Relaxed structures: ZrSnSe4

In ZrSnSe4, a fraction x of the Zr atoms was replaced by Hf. Every composition used one cell of 12 atoms with 2 of these sites, and the atoms and the lattice relaxed.

ZrSnSe4 (P-1), relaxed in r2SCAN+D3(BJ) (our DFT code):
{"group": "P-1", "cell": {"a": 3.793, "b": 6.683, "c": 7.212, "alpha": 116.22, "beta": 105.2, "gamma": 90.0}, "sites": [["Se", "2i", 0.1265, 0.4571, 0.2538], ["Se", "2i", 0.3735, 0.0393, 0.7462], ["Sn", "1e", 0.5, 0.5, 0], ["Zr", "1a", 0, 0, 0]]}

ZrSnSe4 (P-1), relaxed in rVV10 (our DFT code):
{"group": "P-1", "cell": {"a": 3.862, "b": 6.867, "c": 7.141, "alpha": 117.13, "beta": 105.63, "gamma": 90.02}, "sites": [["Se", "2i", 0.132, 0.4546, 0.2647], ["Se", "2i", 0.3694, 0.0317, 0.7377], ["Sn", "1e", 0.5, 0.5, 0], ["Zr", "1a", 0, 0, 0]]}

ZrSnSe4 (P-1), relaxed in vdW-DF2 (VASP):
{"group": "P-1", "cell": {"a": 3.966, "b": 7.065, "c": 7.401, "alpha": 116.77, "beta": 105.49, "gamma": 90.01}, "sites": [["Se", "2i", 0.1273, 0.4467, 0.2553], ["Se", "2i", 0.3743, 0.0341, 0.7477], ["Sn", "1e", 0.5, 0.5, 0], ["Zr", "1a", 0, 0, 0]]}

ZrSnSe4 (P-1), relaxed in HSE06+D3(BJ) (our DFT code):
{"group": "P-1", "cell": {"a": 3.743, "b": 6.57, "c": 7.004, "alpha": 116.68, "beta": 105.48, "gamma": 90.0}, "sites": [["Se", "2i", 0.1316, 0.4639, 0.2633], ["Se", "2i", 0.3682, 0.0336, 0.7363], ["Sn", "1e", 0.5, 0.5, 0], ["Zr", "1a", 0, 0, 0]]}

HfZrSn2Se8 (P-1), relaxed in r2SCAN+D3(BJ) (our DFT code):
{"group": "P-1", "cell": {"a": 7.225, "b": 7.36, "c": 7.571, "alpha": 104.95, "beta": 105.15, "gamma": 116.6}, "sites": [["Hf", "1a", 0, 0, 0], ["Se", "2i", 0.2016, 0.4537, 0.164], ["Se", "2i", 0.2038, 0.4574, 0.6654], ["Se", "2i", 0.2913, 0.0389, 0.8343], ["Se", "2i", 0.2913, 0.0387, 0.3305], ["Sn", "1e", 0.5, 0.5, 0], ["Sn", "1h", 0.5, 0.5, 0.5], ["Zr", "1b", 0, 0, 0.5]]}

HfZrSn2Se8 (P-1), relaxed in rVV10 (our DFT code):
{"group": "P-1", "cell": {"a": 7.159, "b": 7.313, "c": 7.708, "alpha": 105.3, "beta": 105.58, "gamma": 114.21}, "sites": [["Hf", "1a", 0, 0, 0], ["Se", "2i", 0.1887, 0.4515, 0.1602], ["Se", "2i", 0.1907, 0.4549, 0.6614], ["Se", "2i", 0.2922, 0.0311, 0.329], ["Se", "2i", 0.2922, 0.0313, 0.8324], ["Sn", "1e", 0.5, 0.5, 0], ["Sn", "1h", 0.5, 0.5, 0.5], ["Zr", "1b", 0, 0, 0.5]]}

HfZrSn2Se8 (P-1), relaxed in vdW-DF2 (VASP):
{"group": "P-1", "cell": {"a": 7.409, "b": 7.59, "c": 7.917, "alpha": 105.16, "beta": 105.44, "gamma": 114.82}, "sites": [["Hf", "1a", 0, 0, 0], ["Se", "2i", 0.1896, 0.4433, 0.1585], ["Se", "2i", 0.1921, 0.4472, 0.66], ["Se", "2i", 0.2847, 0.0335, 0.3274], ["Se", "2i", 0.2848, 0.0338, 0.8313], ["Sn", "1e", 0.5, 0.5, 0], ["Sn", "1h", 0.5, 0.5, 0.5], ["Zr", "1b", 0, 0, 0.5]]}

HfZrSn2Se8 (P-1), relaxed in HSE06+D3(BJ) (our DFT code):
{"group": "P-1", "cell": {"a": 7.02, "b": 7.142, "c": 7.478, "alpha": 105.19, "beta": 105.44, "gamma": 115.57}, "sites": [["Hf", "1a", 0, 0, 0], ["Se", "2i", 0.1997, 0.4614, 0.1654], ["Se", "2i", 0.2009, 0.4639, 0.6662], ["Se", "2i", 0.2962, 0.0338, 0.8337], ["Se", "2i", 0.2962, 0.0336, 0.3312], ["Sn", "1e", 0.5, 0.5, 0], ["Sn", "1h", 0.5, 0.5, 0.5], ["Zr", "1b", 0, 0, 0.5]]}

HfSnSe4 (P-1), relaxed in r2SCAN+D3(BJ) (our DFT code):
{"group": "P-1", "cell": {"a": 3.777, "b": 6.647, "c": 7.24, "alpha": 63.84, "beta": 74.92, "gamma": 90.0}, "sites": [["Hf", "1a", 0, 0, 0], ["Se", "2i", 0.1256, 0.4541, 0.7482], ["Se", "2i", 0.3747, 0.0382, 0.2511], ["Sn", "1e", 0.5, 0.5, 0]]}

HfSnSe4 (P-1), relaxed in rVV10 (our DFT code):
{"group": "P-1", "cell": {"a": 3.847, "b": 6.836, "c": 7.169, "alpha": 117.14, "beta": 105.54, "gamma": 90.01}, "sites": [["Hf", "1a", 0, 0, 0], ["Se", "2i", 0.1311, 0.452, 0.2626], ["Se", "2i", 0.3703, 0.0307, 0.7401], ["Sn", "1e", 0.5, 0.5, 0]]}

HfSnSe4 (P-1), relaxed in vdW-DF2 (VASP):
{"group": "P-1", "cell": {"a": 3.949, "b": 7.025, "c": 7.419, "alpha": 116.74, "beta": 105.38, "gamma": 90.01}, "sites": [["Hf", "1a", 0, 0, 0], ["Se", "2i", 0.1264, 0.4439, 0.2535], ["Se", "2i", 0.3754, 0.033, 0.75], ["Sn", "1e", 0.5, 0.5, 0]]}

HfSnSe4 (started in P-1), relaxed in HSE06+D3(BJ) (our DFT code):
{"group": "C2/m", "cell": {"a": 13.564, "b": 3.735, "c": 6.55, "beta": 117.72}, "sites": [["Hf", "2a", 0, 0, 0], ["Se", "4i", 0.1307, 0.5, 0.9664], ["Se", "4i", 0.1307, 0, 0.4615], ["Sn", "2d", 0, 0.5, 0.5]]}
